Relaxed structures: NbPt

Shear strain was applied to NbPt between [010] and [001]. The strain is the decrease of the right angle between them, in hundredths of a radian. Only the atoms relaxed in the strained cells.

NbPt (Pmma), relaxed in SG4 (VASP):
{"group": "Pmma", "cell": {"a": 4.59, "b": 2.77, "c": 4.988}, "sites": [["Nb", "2e", 0.25, 0, 0.8219], ["Pt", "2f", 0.25, 0.5, 0.3273]]}

NbPt (Pmma), +1.8% shear strain between [010] and [001], relaxed in r2SCAN (our DFT code):
{"group": "P2_1/m", "cell": {"a": 2.789, "b": 4.624, "c": 5.032, "beta": 91.03}, "sites": [["Nb", "2e", 0.0108, 0.25, 0.8211], ["Pt", "2e", 0.4964, 0.75, 0.6736]]}

NbPt (Pmma), +1.8% shear strain between [010] and [001], relaxed in PBEsol (our DFT code):
{"group": "P2_1/m", "cell": {"a": 2.775, "b": 4.592, "c": 4.995, "beta": 91.03}, "sites": [["Nb", "2e", 0.0092, 0.25, 0.8221], ["Pt", "2e", 0.4969, 0.75, 0.6728]]}

NbPt (Pmma), +1.8% shear strain between [010] and [001], relaxed in SG4 (VASP):
{"group": "P2_1/m", "cell": {"a": 2.77, "b": 4.59, "c": 4.988, "beta": 91.03}, "sites": [["Nb", "2e", 0.0094, 0.25, 0.822], ["Pt", "2e", 0.4969, 0.75, 0.6726]]}

NbPt (Pmma), +1.8% shear strain between [010] and [001], relaxed in HSE06 (our DFT code):
{"group": "P2_1/m", "cell": {"a": 2.765, "b": 4.616, "c": 5.021, "beta": 91.03}, "sites": [["Nb", "2e", 0.012, 0.25, 0.8201], ["Pt", "2e", 0.4965, 0.75, 0.6733]]}

NbPt (Pmma), +3.6% shear strain between [010] and [001], relaxed in SG4 (VASP):
{"group": "P2_1/m", "cell": {"a": 2.771, "b": 4.59, "c": 4.989, "beta": 92.06}, "sites": [["Nb", "2e", 0.019, 0.25, 0.8221], ["Pt", "2e", 0.4944, 0.75, 0.6723]]}

NbPt (Pmma), +3.6% shear strain between [010] and [001], relaxed in HSE06 (our DFT code):
{"group": "P2_1/m", "cell": {"a": 2.765, "b": 4.616, "c": 5.021, "beta": 92.06}, "sites": [["Nb", "2e", 0.026, 0.25, 0.8205], ["Pt", "2e", 0.4934, 0.75, 0.6728]]}

NbPt (Pmma), +5.4% shear strain between [010] and [001], relaxed in r2SCAN (our DFT code):
{"group": "P2_1/m", "cell": {"a": 2.79, "b": 4.624, "c": 5.034, "beta": 93.09}, "sites": [["Nb", "2e", 0.0374, 0.25, 0.8219], ["Pt", "2e", 0.4912, 0.75, 0.6723]]}

NbPt (Pmma), +5.4% shear strain between [010] and [001], relaxed in PBEsol (our DFT code):
{"group": "P2_1/m", "cell": {"a": 2.775, "b": 4.592, "c": 4.997, "beta": 93.09}, "sites": [["Nb", "2e", 0.0293, 0.25, 0.8225], ["Pt", "2e", 0.4924, 0.75, 0.6718]]}

NbPt (Pmma), +5.4% shear strain between [010] and [001], relaxed in SG4 (VASP):
{"group": "P2_1/m", "cell": {"a": 2.771, "b": 4.59, "c": 4.99, "beta": 93.09}, "sites": [["Nb", "2e", 0.0301, 0.25, 0.8224], ["Pt", "2e", 0.4925, 0.75, 0.6715]]}

NbPt (Pmma), +5.4% shear strain between [010] and [001], relaxed in HSE06 (our DFT code):
{"group": "P2_1/m", "cell": {"a": 2.765, "b": 4.616, "c": 5.022, "beta": 93.09}, "sites": [["Nb", "2e", 0.0455, 0.25, 0.8211], ["Pt", "2e", 0.4912, 0.75, 0.672]]}
